Computed properties of Ti3NbCN3 (P4/mmm)

Ti3NbCN3 was modelled from Ti3HfCN3 (P4/mmm; itself made from TiN by substitution) by replacing Hf by Nb.

r2SCAN: meta-GGA DFT (our DFT code), gave the structure
HSE06: hybrid DFT (our DFT code), relaxed for itself
PBEsol: plane-wave DFT (our DFT code), relaxed for itself

Computing times, on virtual CPUs of a shared AMD EPYC server
Method | k-points | One run
r2SCAN (our DFT code) | 9×9×9 | 42 s on 1 CPU
r2SCAN (VASP) | 9×9×9 | not given
PBEsol (our DFT code) | 9×9×9 | 25 s on 1 CPU
mBEEF (VASP) | 9×9×9 | not given
r2SCAN+SOC (our DFT code) | 9×9×9 | 1.8 min on 2 CPUs
HSE06 (our DFT code) | 7×7×7 | 73 s on 2 CPUs
One run is the wall time to compute the 8-atom cell from scratch, at fixed geometry with those k-points, plus any analysis of its bands, orbitals and charges, which differs between methods.

The formation energy's elemental references include diamond-cubic C. HSE06 tends to make a metal's bands too wide and its moments too large, so a GGA is often nearer to measurement. The density of states is a broadened average over interpolated bands, and can be 20% or more from the value at the Fermi level itself.

The crystal is tetragonal (P4/mmm). Its primitive cell in JSON:
{"lattice_angstrom": [[4.3024, 0.0, 0.0], [0.0, 4.3024, 0.0], [0.0, 0.0, 4.3125]], "species": ["C", "N", "N", "N", "Ti", "Ti", "Ti", "Nb"], "fractional": [[0.0, 0.0, 0.5], [0.5, 0.5, 0.5], [0.0, 0.5, 0.0], [0.5, 0.0, 0.0], [0.5, 0.0, 0.5], [0.0, 0.5, 0.5], [0.5, 0.5, 0.0], [0.0, 0.0, 0.0]]}

Property | r2SCAN | HSE06 | PBEsol
Formation energy (eV/atom) | −1.573 | −1.492 | −1.542
Volume per atom (Å³) | 9.98 | 9.79 | 9.78
Bulk modulus (GPa) | n/a | n/a | 304
Density of states at E_F (states/eV per atom) | 0.39 | 0.28 | 0.38
Shear modulus (GPa) | n/a | n/a | 205

It has no band gap in r2SCAN, and the states at the Fermi level are mainly Ti d. It has none in HSE06 either. The tight-binding model GFN1-xTB disagrees on the shear modulus, giving 130 GPa. The machine-learned potential SevenNet-l3i5 disagrees on the shear modulus, giving 142 GPa.

At 0 K, PBEsol finds an imaginary vibration in a supercell of 216 atoms, which may only come from too few k-points, though HSE06 finds no imaginary vibration at the zone centre.